Crystal record: Ca6O5F (C2/m)

The starting structure is a calculated one from the Alexandria database (agm003675284).

We optimised the atoms and lattice with plane-wave r2SCAN, keeping the symmetry. For comparison we relaxed it with PBEsol and the machine-learned potential SevenNet-0.

Computing times, on virtual CPUs of a shared AMD EPYC server
Method | k-points | One run
r2SCAN | 7×7×6 | 1.8 min on 1 CPU
PBEsol | 7×7×6 | 84 s on 1 CPU
r2SCAN+D3(BJ) | 7×7×6 | 58 s on 1 CPU
HSE06 | 7×7×6 | 68 s on 8 CPUs
HISS | 7×7×6 | 1.7 min on 8 CPUs
SevenNet-0 | n/a | under 1 s on 1 CPU
One run is the wall time to compute the 12-atom cell from scratch, at fixed geometry with those k-points, plus any analysis of its bands, orbitals and charges, which differs between methods.

The density of states is a broadened average over interpolated bands, and can be 20% or more from the value at the Fermi level itself.

The crystal is monoclinic (C2/m). Its primitive cell in POSCAR format:
Ca6O5F
1.0
2.9423 -5.0949 0.0001
2.9423 5.0949 0.0001
-1.9623 0 5.5443
O F Ca
5 1 6
Direct
0 0 0
0.6647 0.3353 0
0.3353 0.6647 0
0.833 0.167 0.5
0.167 0.833 0.5
0.5 0.5 0.5
0.2409 0.2409 0.7588
0.7591 0.7591 0.2412
0.0692 0.4147 0.2445
0.9308 0.5853 0.7555
0.5853 0.9308 0.7555
0.4147 0.0692 0.2445

At 0 K, PBEsol finds no imaginary vibration at the zone centre.

Property | r2SCAN | PBEsol | SevenNet-0
Formation energy (eV/atom) | −3.100 | −2.947 | −2.873
Volume per atom (Å³) | 13.85 | 13.61 | 14.40
Bulk modulus (GPa) | n/a | 100 | 76
Density of states within 0.4 eV of E_F (states/eV per atom) | 0.18 | 0.18 | n/a
Shear modulus (GPa) | n/a | 72 | 46
Debye temperature from elasticity (K) | n/a | 628 | 511
Highest phonon at Γ (cm⁻¹) | n/a | 427 | 343

It has no band gap in r2SCAN, and the states at the Fermi level are mainly Ca d. It has none in HSE06 or HISS either.